Relaxed structures: GeSi4

Films of GeSi4 with (001) faces were cut to different thicknesses. Hydrogen caps every broken bond. The in-plane lattice was held at the bulk's, and all atoms relaxed.

GeSi4 (I41/amd), relaxed in HSE06 (VASP):
{"group": "I4_1/amd", "origin": 2, "cell": {"a": 3.873, "c": 27.38}, "sites": [["Ge", "4a", 0, 0.25, 0.875], ["Si", "8e", 0, 0.25, 0.0738], ["Si", "8e", 0, 0.25, 0.2747]]}

The (001) surface of GeSi4 (I41/amd), 6.8 Å film, hydrogen-capped, relaxed in HSE06 (VASP):
9
Lattice="3.8725 0 0 0 3.8725 0 0 0 20.1682" pbc="T T F"
H 0.797 1.936 6.439
H 3.076 1.936 6.439
Si 1.936 1.936 7.362
Si 1.936 0 8.684
Ge 0 0 10.084
Si 0 1.936 11.484
Si 1.936 1.936 12.806
H 1.936 0.797 13.729
H 1.936 3.076 13.729

The (001) surface of GeSi4 (I41/amd), 6.8 Å film, hydrogen-capped, relaxed in PBEsol (VASP):
9
Lattice="3.8742 0 0 0 3.8742 0 0 0 20.1682" pbc="T T F"
H 0.777 1.937 6.438
H 3.097 1.937 6.438
Si 1.937 1.937 7.367
Si 1.937 0 8.688
Ge 0 0 10.084
Si 0 1.937 11.481
Si 1.937 1.937 12.802
H 1.937 0.777 13.731
H 1.937 3.097 13.731

The (001) surface of GeSi4 (I41/amd), 6.8 Å film, hydrogen-capped, relaxed in r2SCAN (VASP):
9
Lattice="3.8767 0 0 0 3.8767 0 0 0 20.1682" pbc="T T F"
H 0.799 1.938 6.443
H 3.078 1.938 6.443
Si 1.938 1.938 7.366
Si 1.938 0 8.685
Ge 0 0 10.084
Si 0 1.938 11.483
Si 1.938 1.938 12.802
H 1.938 0.799 13.725
H 1.938 3.078 13.725

The (001) surface of GeSi4 (I41/amd), 13.7 Å film, hydrogen-capped, relaxed in HSE06 (VASP):
14
Lattice="3.8725 0 0 0 3.8725 0 0 0 27.0055" pbc="T T F"
H 0.797 1.936 6.435
H 3.076 1.936 6.435
Si 1.936 1.936 7.358
Si 1.936 0 8.681
Ge 0 0 10.084
Si 0 1.936 11.484
Si 1.936 1.936 12.827
Si 1.936 0 14.178
Si 0 0 15.522
Ge 0 1.936 16.922
Si 1.936 1.936 18.324
Si 1.936 0 19.647
H 0.797 0 20.571
H 3.076 0 20.571

The (001) surface of GeSi4 (I41/amd), 20.5 Å film, hydrogen-capped, relaxed in HSE06 (VASP):
19
Lattice="3.8725 0 0 0 3.8725 0 0 0 33.8429" pbc="T T F"
H 0.797 1.936 6.43
H 3.076 1.936 6.43
Si 1.936 1.936 7.354
Si 1.936 0 8.677
Ge 0 0 10.079
Si 0 1.936 11.479
Si 1.936 1.936 12.823
Si 1.936 0 14.175
Si 0 0 15.519
Ge 0 1.936 16.921
Si 1.936 1.936 18.324
Si 1.936 0 19.668
Si 0 0 21.02
Si 0 1.936 22.364
Ge 1.936 1.936 23.764
Si 1.936 0 25.166
Si 0 0 26.489
H 0 1.139 27.413
H 0 2.733 27.413

The (001) surface of GeSi4 (I41/amd), 20.5 Å film, hydrogen-capped, relaxed in PBEsol (VASP):
19
Lattice="3.8742 0 0 0 3.8742 0 0 0 33.8429" pbc="T T F"
H 0.777 1.937 6.437
H 3.098 1.937 6.437
Si 1.937 1.937 7.366
Si 1.937 0 8.688
Ge 0 0 10.088
Si 0 1.937 11.484
Si 1.937 1.937 12.827
Si 1.937 0 14.178
Si 0 0 15.522
Ge 0 1.937 16.921
Si 1.937 1.937 18.321
Si 1.937 0 19.665
Si 0 0 21.016
Si 0 1.937 22.358
Ge 1.937 1.937 23.755
Si 1.937 0 25.154
Si 0 0 26.477
H 0 1.16 27.406
H 0 2.714 27.406

The (001) surface of GeSi4 (I41/amd), 20.5 Å film, hydrogen-capped, relaxed in r2SCAN (VASP):
19
Lattice="3.8767 0 0 0 3.8767 0 0 0 33.8429" pbc="T T F"
H 0.799 1.938 6.435
H 3.078 1.938 6.435
Si 1.938 1.938 7.358
Si 1.938 0 8.679
Ge 0 0 10.081
Si 0 1.938 11.479
Si 1.938 1.938 12.823
Si 1.938 0 14.176
Si 0 0 15.521
Ge 0 1.938 16.921
Si 1.938 1.938 18.322
Si 1.938 0 19.667
Si 0 0 21.02
Si 0 1.938 22.364
Ge 1.938 1.938 23.762
Si 1.938 0 25.164
Si 0 0 26.485
H 0 1.139 27.408
H 0 2.737 27.408
